Computed properties of Fe4CoIn2 (R-3m)

Fe4CoIn2 was modelled from Fe4CoGa2 (R-3m) by replacing Ga by In.

Structure relaxed by PBEsol in the program VASP. Also run on that structure: r2SCAN-L (VASP). Relaxed separately: the machine-learned potential MACE-MPA-0.

Computing times, on virtual CPUs of a shared Intel Xeon server
Method | k-points | One run
PBEsol (VASP) | 11×11×11 | not given
r2SCAN-L (VASP) | 11×11×11 | not given
r2SCAN (GPAW) | 11×11×11 | 28 min on 8 CPUs
MACE-MPA-0 | n/a | under 1 s on 1 CPU
PBEsol+DMFT (w2dynamics) | 10×10×10 | not given
One run is the wall time to compute the 7-atom cell from scratch, at fixed geometry with those k-points, plus any analysis of its bands, orbitals and charges, which differs between methods. DMFT's k-points and times are for primitive cells, which can have fewer atoms, and one run covers its bands and all the iterations of its loop.

The anisotropy is the energy with the spins across an axis, as a mean over such directions, less that with them along it. Here that axis is the crystal's main axis of symmetry. It is the spin-orbit part alone, with no dipolar or shape energy, for a perfectly ordered crystal at 0 K, from the magnetic force theorem on a finer k-mesh than the one listed (in the first method, 17×17×17). In tests on 17 metals, PBEsol gave the measured sign for 16, but came within a factor of two for only 10. r2SCAN-L is an orbital-free form of r2SCAN, which takes the density's Laplacian in place of the kinetic energy density. The spins were started parallel, and another order may lie lower.

The crystal is trigonal, R-3m (No. 166, hexagonal axes), with a = 4.207 Å, c = 18.308 Å. Its sites are Fe 6c (0, 0, 0.1363), 6c (0, 0, 0.4391); Co 3a (0, 0, 0); In 6c (0, 0, 0.2808).

At 0 K, MACE-MPA-0 finds no imaginary vibration in a supercell of 56 atoms. In PBEsol it is unstable against its elements.

Property | Method and value
Formation energy (eV/atom) | PBEsol gives 0.119, MACE-MPA-0 gives 0.146
Spin moment per atom (μB) | PBEsol gives 1.44, r2SCAN-L gives 1.50
Volume per atom (Å³) | PBEsol gives 13.36, MACE-MPA-0 gives 14.21
Magnetocrystalline anisotropy (positive for an easy axis), in meV/atom | PBEsol gives −0.016
Magnetocrystalline anisotropy per volume (positive for an easy axis), in MJ/m³ | PBEsol gives −0.19

It has no band gap in PBEsol, and the states at the Fermi level are mainly Fe d and Co d. Dynamical mean-field theory (PBEsol+DMFT in w2dynamics; U = 7.3 eV and J = 0.88 eV on Co d; U = 6.6 eV and J = 0.82 eV on Fe d) describes the paramagnet at 600 K. Such results depend on U and J. The paramagnet is a bad metal, in which d electrons of Fe scatter too strongly to form quasiparticles, so it has no mass enhancement. It has unscreened d moments of up to 2.2 μB.